Relaxed structures: SrFeO3

In SrFeO3, one Sr atom in 7 was replaced by Ba or La. All runs used one cell of 35 atoms, in which the atoms and the lattice relaxed.

Ba substituting for Sr in SrFeO3 (Pm-3m), 1 in 7, spin-polarized, relaxed in r2SCAN:
{"group": "R-3", "cell": {"a": 14.386, "c": 6.66}, "sites": [["Ba", "3a", 0, 0, 0], ["Fe", "3b", 0, 0, 0.5], ["Fe", "18f", 0.0479, 0.2392, 0.1676], ["O", "9e", 0, 0.5, 0], ["O", "18f", 0.024, 0.62, 0.3304], ["O", "18f", 0.0244, 0.121, 0.3368], ["O", "18f", 0.0729, 0.8549, 0.9988], ["Sr", "18f", 0.0478, 0.2384, 0.6668]]}

Ba substituting for Sr in SrFeO3 (Pm-3m), 1 in 7, spin-polarized, relaxed in PBEsol:
{"group": "R-3", "cell": {"a": 14.212, "c": 6.58}, "sites": [["Ba", "3a", 0, 0, 0], ["Fe", "3b", 0, 0, 0.5], ["Fe", "18f", 0.0478, 0.2391, 0.1676], ["O", "9e", 0, 0.5, 0], ["O", "18f", 0.0241, 0.62, 0.3312], ["O", "18f", 0.0243, 0.1208, 0.3369], ["O", "18f", 0.0729, 0.8551, 0.9991], ["Sr", "18f", 0.0478, 0.2383, 0.6669]]}

La substituting for Sr in SrFeO3 (Pm-3m), 1 in 7, spin-polarized, relaxed in r2SCAN:
{"group": "R-3", "cell": {"a": 14.36, "c": 6.647}, "sites": [["Fe", "3b", 0, 0, 0.5], ["Fe", "18f", 0.0478, 0.2389, 0.1668], ["La", "3a", 0, 0, 0], ["O", "9e", 0, 0.5, 0], ["O", "18f", 0.0231, 0.1171, 0.3295], ["O", "18f", 0.0237, 0.6186, 0.3352], ["O", "18f", 0.07, 0.8593, 0.001], ["Sr", "18f", 0.0478, 0.2389, 0.6655]]}

La substituting for Sr in SrFeO3 (Pm-3m), 1 in 7, spin-polarized, relaxed in PBEsol:
{"group": "R-3", "cell": {"a": 14.177, "c": 6.563}, "sites": [["Fe", "3b", 0, 0, 0.5], ["Fe", "18f", 0.0479, 0.239, 0.1668], ["La", "3a", 0, 0, 0], ["O", "9e", 0, 0.5, 0], ["O", "18f", 0.0235, 0.1174, 0.3294], ["O", "18f", 0.0236, 0.6185, 0.335], ["O", "18f", 0.0701, 0.8593, 0.0005], ["Sr", "18f", 0.0479, 0.2388, 0.6657]]}
